Relaxed structures: Hf2TiC3

Films of Hf2TiC3 with (10-10) faces were cut to different thicknesses. Each has the bulk's composition, and bare surfaces. Indices refer to the conventional cell of the ordered crystal (P-3m1). On the cubic axes of the simpler crystal in which Ti and Hf aren't told apart, (10-10) is of the type {211}. The in-plane lattice was held at the bulk's, and all atoms relaxed.

The (10-10) surface of Hf2TiC3 (P-3m1), 5.5 Å film, relaxed in PBEsol (VASP):
12
Lattice="3.1938 0 0 0 7.7873 0 0 0 17.6098" pbc="T T F"
Hf 0 2.46 6.733
C 0 6.915 6.718
C 1.597 3.702 7.354
Ti 1.597 7.779 7.528
Hf 0 5.256 8.112
C 0 1.32 8.497
C 1.597 6.468 9.112
Hf 1.597 2.531 9.498
Ti 0 0.008 10.082
C 0 4.085 10.256
C 1.597 0.872 10.892
Hf 1.597 5.327 10.876

The (10-10) surface of Hf2TiC3 (P-3m1), 8.3 Å film, relaxed in PBEsol (VASP):
18
Lattice="3.1938 0 0 0 7.7873 0 0 0 20.3757" pbc="T T F"
Hf 0 2.504 6.655
C 0 6.878 6.75
C 1.597 3.749 7.299
Ti 1.597 7.783 7.604
Hf 0 5.25 8.199
C 0 1.277 8.399
C 1.597 6.545 9.232
Hf 1.597 2.565 9.35
Ti 0 0 10.188
C 0 3.894 10.188
Hf 1.597 5.222 11.026
C 1.597 1.243 11.144
C 0 6.511 11.976
Hf 0 2.537 12.177
Ti 1.597 0.004 12.772
C 1.597 4.038 13.077
C 0 0.909 13.626
Hf 0 5.283 13.72

The (10-10) surface of Hf2TiC3 (P-3m1), 11.1 Å film, relaxed in PBEsol (VASP):
24
Lattice="3.1938 0 0 0 7.7873 0 0 0 23.1416" pbc="T T F"
Hf 0 2.514 6.647
C 0 6.873 6.757
C 1.597 3.748 7.296
Ti 1.597 7.774 7.617
Hf 0 5.251 8.229
C 0 1.279 8.386
C 1.597 6.539 9.243
Hf 1.597 2.561 9.322
C 0 3.915 10.169
Ti 0 0.005 10.257
C 1.597 1.21 11.12
Hf 1.597 5.222 11.063
C 0 6.578 12.022
Hf 0 2.565 12.079
Ti 1.597 7.782 12.884
C 1.597 3.872 12.973
Hf 0 5.226 13.819
C 0 1.248 13.899
C 1.597 6.508 14.755
Hf 1.597 2.536 14.913
Ti 0 0.013 15.525
C 0 4.039 15.845
C 1.597 0.914 16.385
Hf 1.597 5.273 16.495
